Relaxed structures: Hf2Ta2C3

One point defect at a time was put into Hf2Ta2C3: Ta-on-Hf antisite (3-fold site); Ta vacancy (3-fold site); Hf interstitial. The perfect cell has 28 atoms. Its lattice was held, and the atoms relaxed.

A neutral Ta-on-Hf antisite (3-fold site) in Hf2Ta2C3 (R3m), 28-atom cell, relaxed in r2SCAN:
{"group": "R3m", "cell": {"a": 6.407, "c": 31.046}, "sites": [["C", "3a", 0, 0, 0.0008], ["C", "3a", 0, 0, 0.4943], ["C", "3a", 0, 0, 0.5862], ["C", "9b", 0.0015, 0.5007, 0.4941], ["C", "9b", 0.1668, 0.3336, 0.9194], ["C", "9b", 0.1686, 0.3372, 0.3351], ["Hf", "3a", 0, 0, 0.8758], ["Hf", "9b", 0.0025, 0.5012, 0.709], ["Hf", "9b", 0.1668, 0.3336, 0.2091], ["Ta", "3a", 0, 0, 0.1265], ["Ta", "3a", 0, 0, 0.2941], ["Ta", "3a", 0, 0, 0.7069], ["Ta", "9b", 0.0011, 0.5005, 0.293], ["Ta", "9b", 0.1672, 0.3343, 0.4587]]}

A neutral Ta-on-Hf antisite (3-fold site) in Hf2Ta2C3 (R3m), 28-atom cell, relaxed in PBEsol:
{"group": "R3m", "cell": {"a": 6.369, "c": 30.837}, "sites": [["C", "3a", 0, 0, 0.0009], ["C", "3a", 0, 0, 0.4945], ["C", "3a", 0, 0, 0.5859], ["C", "9b", 0.0013, 0.5006, 0.4944], ["C", "9b", 0.1669, 0.3337, 0.9193], ["C", "9b", 0.1685, 0.3371, 0.3352], ["Hf", "3a", 0, 0, 0.8757], ["Hf", "9b", 0.0023, 0.5012, 0.709], ["Hf", "9b", 0.1668, 0.3336, 0.2091], ["Ta", "3a", 0, 0, 0.1264], ["Ta", "3a", 0, 0, 0.294], ["Ta", "3a", 0, 0, 0.7068], ["Ta", "9b", 0.0008, 0.5004, 0.293], ["Ta", "9b", 0.1672, 0.3345, 0.4587]]}

A neutral Ta vacancy (3-fold site) in Hf2Ta2C3 (R3m), 28-atom cell, relaxed in r2SCAN:
{"group": "R3m", "cell": {"a": 6.407, "c": 31.046}, "sites": [["C", "3a", 0, 0, 0.0028], ["C", "3a", 0, 0, 0.4926], ["C", "3a", 0, 0, 0.5851], ["C", "9b", 0.0005, 0.5002, 0.0008], ["C", "9b", 0.005, 0.5025, 0.4949], ["C", "9b", 0.1676, 0.3351, 0.9193], ["Hf", "3a", 0, 0, 0.7092], ["Hf", "3a", 0, 0, 0.8795], ["Hf", "9b", 0.0035, 0.5018, 0.8744], ["Hf", "9b", 0.1696, 0.3393, 0.0407], ["Ta", "3a", 0, 0, 0.2916], ["Ta", "9b", 0.0035, 0.5017, 0.2924], ["Ta", "9b", 0.1743, 0.3485, 0.4619]]}

A neutral Ta vacancy (3-fold site) in Hf2Ta2C3 (R3m), 28-atom cell, relaxed in PBEsol:
{"group": "R3m", "cell": {"a": 6.369, "c": 30.837}, "sites": [["C", "3a", 0, 0, 0.0849], ["C", "3a", 0, 0, 0.5026], ["C", "3a", 0, 0, 0.993], ["C", "9b", 0.0005, 0.5003, 0.5009], ["C", "9b", 0.0032, 0.5016, 0.9948], ["C", "9b", 0.1676, 0.3352, 0.4191], ["Hf", "3a", 0, 0, 0.2089], ["Hf", "3a", 0, 0, 0.3792], ["Hf", "9b", 0.0031, 0.5015, 0.3745], ["Hf", "9b", 0.1694, 0.3387, 0.5411], ["Ta", "3a", 0, 0, 0.7918], ["Ta", "9b", 0.0028, 0.5014, 0.7925], ["Ta", "9b", 0.1737, 0.3474, 0.9617]]}

A neutral Hf interstitial in Hf2Ta2C3 (R3m), 28-atom cell, relaxed in r2SCAN:
{"group": "R3m", "cell": {"a": 6.407, "c": 31.046}, "sites": [["C", "3a", 0, 0, 0.084], ["C", "3a", 0, 0, 0.4947], ["C", "3a", 0, 0, 0.9945], ["C", "9b", 0.1668, 0.3336, 0.4195], ["C", "9b", 0.1685, 0.337, 0.8327], ["C", "9b", 0.1761, 0.3522, 0.3314], ["Hf", "3a", 0, 0, 0.2098], ["Hf", "3a", 0, 0, 0.3789], ["Hf", "3a", 0, 0, 0.92], ["Hf", "9b", 0.0221, 0.511, 0.202], ["Hf", "9b", 0.1669, 0.3337, 0.7098], ["Ta", "3a", 0, 0, 0.6252], ["Ta", "3a", 0, 0, 0.7908], ["Ta", "9b", 0.0087, 0.5043, 0.7913], ["Ta", "9b", 0.1824, 0.3649, 0.9664]]}

A neutral Hf interstitial in Hf2Ta2C3 (R3m), 28-atom cell, relaxed in PBEsol:
{"group": "R3m", "cell": {"a": 6.369, "c": 30.837}, "sites": [["C", "3a", 0, 0, 0.4948], ["C", "3a", 0, 0, 0.5839], ["C", "3a", 0, 0, 0.9946], ["C", "9b", 0.1667, 0.3334, 0.9193], ["C", "9b", 0.1684, 0.3367, 0.3328], ["C", "9b", 0.1757, 0.3514, 0.8319], ["Hf", "3a", 0, 0, 0.4198], ["Hf", "3a", 0, 0, 0.7094], ["Hf", "3a", 0, 0, 0.8787], ["Hf", "9b", 0.0223, 0.5112, 0.7019], ["Hf", "9b", 0.1668, 0.3336, 0.2099], ["Ta", "3a", 0, 0, 0.1255], ["Ta", "3a", 0, 0, 0.291], ["Ta", "9b", 0.0081, 0.5041, 0.2911], ["Ta", "9b", 0.1823, 0.3645, 0.4663]]}
